Relaxed structures: Ba2AuAg3Sn4

In Ba2AuAg3Sn4, every Sn atom was replaced by Ge or Pb. Each began in the structure of Ba2AuAg3Sn4, and the atoms and the lattice relaxed within its symmetry.

Ba2AuAg3Sn4 (P-4m2), relaxed in PBEsol (VASP):
{"group": "P-4m2", "cell": {"a": 4.775, "c": 11.288}, "sites": [["Ag", "1a", 0, 0, 0], ["Ag", "2g", 0, 0.5, 0.6336], ["Au", "1b", 0.5, 0.5, 0], ["Ba", "2g", 0, 0.5, 0.2424], ["Sn", "1c", 0.5, 0.5, 0.5], ["Sn", "1d", 0, 0, 0.5], ["Sn", "2g", 0, 0.5, 0.8751]]}

Ba2AuAg3Sn4 (P-4m2), relaxed in BEEF-vdW (VASP):
{"group": "P-4m2", "cell": {"a": 4.884, "c": 11.834}, "sites": [["Ag", "1a", 0, 0, 0], ["Ag", "2g", 0, 0.5, 0.6371], ["Au", "1b", 0.5, 0.5, 0], ["Ba", "2g", 0, 0.5, 0.2408], ["Sn", "1c", 0.5, 0.5, 0.5], ["Sn", "1d", 0, 0, 0.5], ["Sn", "2g", 0, 0.5, 0.8747]]}

Ba2AuAg3Ge4 (P-4m2), relaxed in PBEsol (VASP):
{"group": "P-4m2", "cell": {"a": 4.563, "c": 10.669}, "sites": [["Ag", "1a", 0, 0, 0], ["Ag", "2g", 0, 0.5, 0.6274], ["Au", "1b", 0.5, 0.5, 0], ["Ba", "2g", 0, 0.5, 0.2493], ["Ge", "1c", 0.5, 0.5, 0.5], ["Ge", "1d", 0, 0, 0.5], ["Ge", "2g", 0, 0.5, 0.8737]]}

Ba2AuAg3Ge4 (P-4m2), relaxed in BEEF-vdW (VASP):
{"group": "P-4m2", "cell": {"a": 4.69, "c": 11.065}, "sites": [["Ag", "1a", 0, 0, 0], ["Ag", "2g", 0, 0.5, 0.6288], ["Au", "1b", 0.5, 0.5, 0], ["Ba", "2g", 0, 0.5, 0.2474], ["Ge", "1c", 0.5, 0.5, 0.5], ["Ge", "1d", 0, 0, 0.5], ["Ge", "2g", 0, 0.5, 0.8737]]}

Ba2AuAg3Pb4 (P-4m2), unstable to distortion according to a learned potential, relaxed in PBEsol (VASP):
{"group": "P-4m2", "cell": {"a": 4.87, "c": 11.666}, "sites": [["Ag", "1a", 0, 0, 0], ["Ag", "2g", 0, 0.5, 0.6354], ["Au", "1b", 0.5, 0.5, 0], ["Ba", "2g", 0, 0.5, 0.2384], ["Pb", "1c", 0.5, 0.5, 0.5], ["Pb", "1d", 0, 0, 0.5], ["Pb", "2g", 0, 0.5, 0.8741]]}

Ba2AuAg3Pb4 (P-4m2), unstable to distortion according to a learned potential, relaxed in BEEF-vdW (VASP):
{"group": "P-4m2", "cell": {"a": 5.064, "c": 12.068}, "sites": [["Ag", "1a", 0, 0, 0], ["Ag", "2g", 0, 0.5, 0.6367], ["Au", "1b", 0.5, 0.5, 0], ["Ba", "2g", 0, 0.5, 0.2358], ["Pb", "1c", 0.5, 0.5, 0.5], ["Pb", "1d", 0, 0, 0.5], ["Pb", "2g", 0, 0.5, 0.8754]]}

Ba2AuAg3Ge4 (P-4m2), held on the lattice of Ba2AuAg3Sn4, relaxed in r2SCAN (VASP):
{"group": "P-4m2", "cell": {"a": 4.834, "c": 11.433}, "sites": [["Ag", "1a", 0, 0, 0], ["Ag", "2g", 0, 0.5, 0.6138], ["Au", "1b", 0.5, 0.5, 0], ["Ba", "2g", 0, 0.5, 0.2473], ["Ge", "1c", 0.5, 0.5, 0.5], ["Ge", "1d", 0, 0, 0.5], ["Ge", "2g", 0, 0.5, 0.8858]]}

Ba2AuAg3Ge4 (P-4m2), held on the lattice of Ba2AuAg3Sn4, relaxed in PBEsol (VASP):
{"group": "P-4m2", "cell": {"a": 4.776, "c": 11.285}, "sites": [["Ag", "1a", 0, 0, 0], ["Ag", "2g", 0, 0.5, 0.6201], ["Au", "1b", 0.5, 0.5, 0], ["Ba", "2g", 0, 0.5, 0.2465], ["Ge", "1c", 0.5, 0.5, 0.5], ["Ge", "1d", 0, 0, 0.5], ["Ge", "2g", 0, 0.5, 0.8814]]}

Ba2AuAg3Ge4 (P-4m2), held on the lattice of Ba2AuAg3Sn4, relaxed in BEEF-vdW (VASP):
{"group": "P-4m2", "cell": {"a": 4.886, "c": 11.829}, "sites": [["Ag", "1a", 0, 0, 0], ["Ag", "2g", 0, 0.5, 0.624], ["Au", "1b", 0.5, 0.5, 0], ["Ba", "2g", 0, 0.5, 0.2436], ["Ge", "1c", 0.5, 0.5, 0.5], ["Ge", "1d", 0, 0, 0.5], ["Ge", "2g", 0, 0.5, 0.8809]]}
